Relaxed structures: ZrTi3O8

Hydrostatic pressure was applied to ZrTi3O8. The atoms and the lattice relaxed at each pressure.

ZrTi3O8 (P2), relaxed in AM05 (SIESTA):
{"group": "P2", "cell": {"a": 4.672, "b": 5.54, "c": 4.962, "beta": 91.38}, "sites": [["O", "2e", 0.2292, 0.8798, 0.8278], ["O", "2e", 0.2345, 0.1084, 0.347], ["O", "2e", 0.2595, 0.6145, 0.3186], ["O", "2e", 0.2925, 0.3965, 0.8162], ["Ti", "1b", 0, 0.8098, 0.5], ["Ti", "1c", 0.5, 0.6799, 0], ["Ti", "1d", 0.5, 0.3215, 0.5], ["Zr", "1a", 0, 0.1903, 0]]}

ZrTi3O8 (P2), at 5 GPa, relaxed in PBEsol (our DFT code):
{"group": "P2", "cell": {"a": 4.647, "b": 5.462, "c": 4.919, "beta": 91.64}, "sites": [["O", "2e", 0.2297, 0.8821, 0.8275], ["O", "2e", 0.2351, 0.1055, 0.3471], ["O", "2e", 0.258, 0.6115, 0.3164], ["O", "2e", 0.2919, 0.398, 0.8147], ["Ti", "1b", 0, 0.8106, 0.5], ["Ti", "1c", 0.5, 0.6801, 0], ["Ti", "1d", 0.5, 0.3228, 0.5], ["Zr", "1a", 0, 0.1925, 0]]}

ZrTi3O8 (P2), at 5 GPa, relaxed in AM05 (SIESTA):
{"group": "P2", "cell": {"a": 4.676, "b": 5.434, "c": 4.912, "beta": 91.99}, "sites": [["O", "2e", 0.2299, 0.8862, 0.8258], ["O", "2e", 0.2352, 0.1013, 0.3442], ["O", "2e", 0.2542, 0.6068, 0.3108], ["O", "2e", 0.2933, 0.4009, 0.8107], ["Ti", "1b", 0, 0.8053, 0.5], ["Ti", "1c", 0.5, 0.6855, 0], ["Ti", "1d", 0.5, 0.3174, 0.5], ["Zr", "1a", 0, 0.2014, 0]]}

ZrTi3O8 (P2), at 10 GPa, relaxed in PBEsol (our DFT code):
{"group": "P2", "cell": {"a": 4.676, "b": 5.325, "c": 4.861, "beta": 92.68}, "sites": [["O", "2e", 0.2302, 0.8922, 0.8244], ["O", "2e", 0.2355, 0.0953, 0.3421], ["O", "2e", 0.2489, 0.5999, 0.3025], ["O", "2e", 0.2936, 0.4045, 0.8052], ["Ti", "1b", 0, 0.8019, 0.5], ["Ti", "1c", 0.5, 0.6887, 0], ["Ti", "1d", 0.5, 0.3145, 0.5], ["Zr", "1a", 0, 0.2112, 0]]}

ZrTi3O8 (P2), at 10 GPa, relaxed in AM05 (SIESTA):
{"group": "P2", "cell": {"a": 4.74, "b": 5.216, "c": 4.839, "beta": 93.66}, "sites": [["O", "2e", 0.2308, 0.9036, 0.8182], ["O", "2e", 0.2371, 0.0842, 0.3339], ["O", "2e", 0.238, 0.5876, 0.2827], ["O", "2e", 0.2934, 0.4143, 0.791], ["Ti", "1b", 0, 0.7881, 0.5], ["Ti", "1c", 0.5, 0.6998, 0], ["Ti", "1d", 0.5, 0.3018, 0.5], ["Zr", "1a", 0, 0.231, 0]]}

ZrTi3O8 (P2), at 15 GPa, relaxed in PBEsol (our DFT code):
{"group": "P2", "cell": {"a": 4.783, "b": 4.84, "c": 4.946, "beta": 98.52}, "sites": [["O", "2e", 0.2348, 0.4667, 0.7065], ["O", "2e", 0.2407, 0.0379, 0.3505], ["O", "2e", 0.2447, 0.9489, 0.8342], ["O", "2e", 0.2559, 0.5375, 0.2189], ["Ti", "1b", 0, 0.7818, 0.5], ["Ti", "1c", 0.5, 0.6962, 0], ["Ti", "1d", 0.5, 0.3074, 0.5], ["Zr", "1a", 0, 0.2327, 0]]}

ZrTi3O8 (P2), at 15 GPa, relaxed in PBE (VASP):
{"group": "P2", "cell": {"a": 4.844, "b": 4.871, "c": 5.044, "beta": 98.98}, "sites": [["O", "2e", 0.2332, 0.4744, 0.6985], ["O", "2e", 0.2411, 0.034, 0.3523], ["O", "2e", 0.2478, 0.9542, 0.8373], ["O", "2e", 0.2593, 0.5276, 0.2104], ["Ti", "1b", 0, 0.7875, 0.5], ["Ti", "1c", 0.5, 0.6945, 0], ["Ti", "1d", 0.5, 0.3099, 0.5], ["Zr", "1a", 0, 0.2276, 0]]}

ZrTi3O8 (P2), at 15 GPa, relaxed in r2SCAN (our DFT code):
{"group": "P2", "cell": {"a": 4.807, "b": 4.841, "c": 5.001, "beta": 98.58}, "sites": [["O", "2e", 0.233, 0.4729, 0.6991], ["O", "2e", 0.241, 0.0344, 0.3515], ["O", "2e", 0.2477, 0.9528, 0.8356], ["O", "2e", 0.2597, 0.5298, 0.2119], ["Ti", "1b", 0, 0.7855, 0.5], ["Ti", "1c", 0.5, 0.6969, 0], ["Ti", "1d", 0.5, 0.308, 0.5], ["Zr", "1a", 0, 0.2297, 0]]}

ZrTi3O8 (P2), at 15 GPa, relaxed in AM05 (SIESTA):
{"group": "P2", "cell": {"a": 4.784, "b": 4.851, "c": 4.945, "beta": 98.11}, "sites": [["O", "2e", 0.235, 0.4658, 0.7071], ["O", "2e", 0.2414, 0.0373, 0.3477], ["O", "2e", 0.2452, 0.9494, 0.8315], ["O", "2e", 0.255, 0.5388, 0.2197], ["Ti", "1b", 0, 0.7798, 0.5], ["Ti", "1c", 0.5, 0.6992, 0], ["Ti", "1d", 0.5, 0.3045, 0.5], ["Zr", "1a", 0, 0.2339, 0]]}
